Relaxed structures: HfV6Ge6

Films of HfV6Ge6 with (10-11) faces were cut to different thicknesses. Each has the bulk's composition, and bare surfaces. Indices refer to the conventional cell of the ordered crystal (P6/mmm). The in-plane lattice was held at the bulk's, and all atoms relaxed.

The (10-11) surface of HfV6Ge6 (P6/mmm), 3.9 Å film, relaxed in r2SCAN:
13
Lattice="5.1439 0 0 -2.5719 9.5069 0 0 0 15.6529" pbc="T T F"
Ge 2.572 3.783 5.524
V 0 3.445 6.008
Ge 0 1.136 6.904
V 1.286 4.72 7.429
V 3.858 4.72 7.429
Ge 2.572 6.875 7.739
Hf 2.572 2.091 7.826
Ge 0 6.813 7.914
V -1.286 8.968 8.224
V 1.286 8.968 8.224
Ge 0 3.046 8.749
V 0 0.737 9.645
Ge 2.572 0.399 10.129

The (10-11) surface of HfV6Ge6 (P6/mmm), 3.9 Å film, relaxed in PBEsol:
13
Lattice="5.1102 0 0 -2.5551 9.4572 0 0 0 15.6529" pbc="T T F"
Ge 2.555 3.875 5.616
V 0 3.542 6.122
Ge 0 1.18 6.835
V 1.292 4.69 7.578
V 3.818 4.69 7.578
Ge 2.555 6.857 7.654
Hf 2.555 2.08 7.826
Ge 0 6.76 7.999
V -1.263 8.927 8.075
V 1.263 8.927 8.075
Ge 0 2.98 8.818
V 0 0.618 9.531
Ge 2.555 0.285 10.036

The (10-11) surface of HfV6Ge6 (P6/mmm), 7.8 Å film, relaxed in r2SCAN:
26
Lattice="5.1439 0 0 -2.5719 9.5069 0 0 0 19.5656" pbc="T T F"
Ge 0 1.452 6.549
Ge 2.572 4.401 6.506
V 0 3.986 6.8
Ge 0 6.534 7.003
V -1.177 8.88 6.974
V 1.177 8.88 6.974
Hf 2.572 1.981 7.9
Ge 2.572 7.116 8.264
V -1.262 4.944 8.719
V 1.262 4.944 8.719
V 0 0.149 8.85
Ge 0 2.735 9.11
Ge 0 9.102 9.284
Ge 0 6.678 10.281
Ge 2.572 3.538 10.455
V 2.572 6.123 10.716
V 1.31 1.329 10.847
V 3.834 1.329 10.847
Ge 2.572 8.663 11.302
Hf 0 4.292 11.666
V -1.177 6.899 12.592
V 1.177 6.899 12.592
Ge 0 9.246 12.563
V 2.572 2.287 12.766
Ge 2.572 4.821 13.017
Ge 0 1.871 13.06

The (10-11) surface of HfV6Ge6 (P6/mmm), 7.8 Å film, relaxed in PBEsol:
26
Lattice="5.1102 0 0 -2.5551 9.4572 0 0 0 19.5656" pbc="T T F"
Ge 0 1.453 6.547
Ge 2.555 4.399 6.556
V 0 3.958 6.823
Ge 0 6.51 7.034
V -1.183 8.833 6.99
V 1.183 8.833 6.99
Hf 2.555 1.972 7.91
Ge 2.555 7.089 8.31
V -1.253 4.922 8.735
V 1.253 4.922 8.735
V 0 0.165 8.837
Ge 0 2.726 9.119
Ge 0 9.045 9.287
Ge 0 6.652 10.279
Ge 2.555 3.514 10.446
V 2.555 6.075 10.729
V 1.302 1.318 10.83
V 3.808 1.318 10.83
Ge 2.555 8.608 11.256
Hf 0 4.269 11.656
Ge 0 9.187 12.531
V -1.183 6.864 12.576
V 1.183 6.864 12.576
V 2.555 2.282 12.743
Ge 0 1.841 13.01
Ge 2.555 4.787 13.019

The (10-11) surface of HfV6Ge6 (P6/mmm), 11.7 Å film, relaxed in r2SCAN:
39
Lattice="5.1439 0 0 -2.5719 9.5069 0 0 0 23.4784" pbc="T T F"
Ge 0 1.449 6.47
Ge 2.572 4.411 6.544
V 0 3.985 6.805
V -1.168 8.872 6.926
V 1.168 8.872 6.926
Ge 0 6.53 7.006
Hf 2.572 1.966 7.884
Ge 2.572 7.146 8.322
V -1.266 4.966 8.744
V 1.266 4.966 8.744
V 0 0.187 8.77
Ge 0 2.754 9.089
Ge 0 9.078 9.233
Ge 2.572 3.5 10.435
Ge 0 6.647 10.387
V 2.572 6.041 10.72
V 1.289 1.307 10.781
V 3.855 1.307 10.781
Ge 2.572 8.605 11.097
Hf 0 4.182 11.739
Ge 0 9.265 12.382
V -1.289 7.056 12.697
V 1.289 7.056 12.697
V 2.572 2.323 12.759
Ge 2.572 4.864 13.044
Ge 0 1.717 13.091
Ge 2.572 8.793 14.246
Ge 0 5.61 14.39
V 1.266 3.398 14.734
V 3.878 3.398 14.734
V 0 8.176 14.708
Ge 2.572 1.217 15.156
Hf 2.572 6.398 15.595
Ge 0 1.834 16.472
V -1.404 8.999 16.552
V 1.404 8.999 16.552
V 0 4.379 16.673
Ge 2.572 3.952 16.935
Ge 0 6.914 17.008

The (10-11) surface of HfV6Ge6 (P6/mmm), 11.7 Å film, relaxed in PBEsol:
39
Lattice="5.1102 0 0 -2.5551 9.4572 0 0 0 23.4784" pbc="T T F"
Ge 0 1.455 6.487
Ge 2.555 4.401 6.601
V 0 3.953 6.84
V -1.208 8.822 6.95
V 1.208 8.822 6.95
Ge 0 6.519 7.083
Hf 2.555 1.953 7.911
Ge 2.555 7.107 8.355
V 0 0.184 8.778
V -1.259 4.944 8.773
V 1.259 4.944 8.773
Ge 0 2.739 9.106
Ge 0 9.012 9.243
Ge 2.555 3.48 10.437
Ge 0 6.627 10.399
V 2.555 6.007 10.736
V 1.281 1.301 10.782
V 3.829 1.301 10.782
Ge 2.555 8.56 11.1
Hf 0 4.16 11.739
Ge 0 9.218 12.379
V 2.555 2.313 12.743
V -1.281 7.019 12.697
V 1.281 7.019 12.697
Ge 2.555 4.84 13.042
Ge 0 1.693 13.08
Ge 2.555 8.766 14.236
Ge 0 5.581 14.373
V 1.259 3.376 14.705
V 3.851 3.376 14.705
V 0 8.136 14.701
Ge 2.555 1.213 15.123
Hf 2.555 6.367 15.567
Ge 0 1.801 16.395
V -1.347 8.955 16.528
V 1.347 8.955 16.528
V 0 4.367 16.638
Ge 2.555 3.92 16.877
Ge 0 6.865 16.991
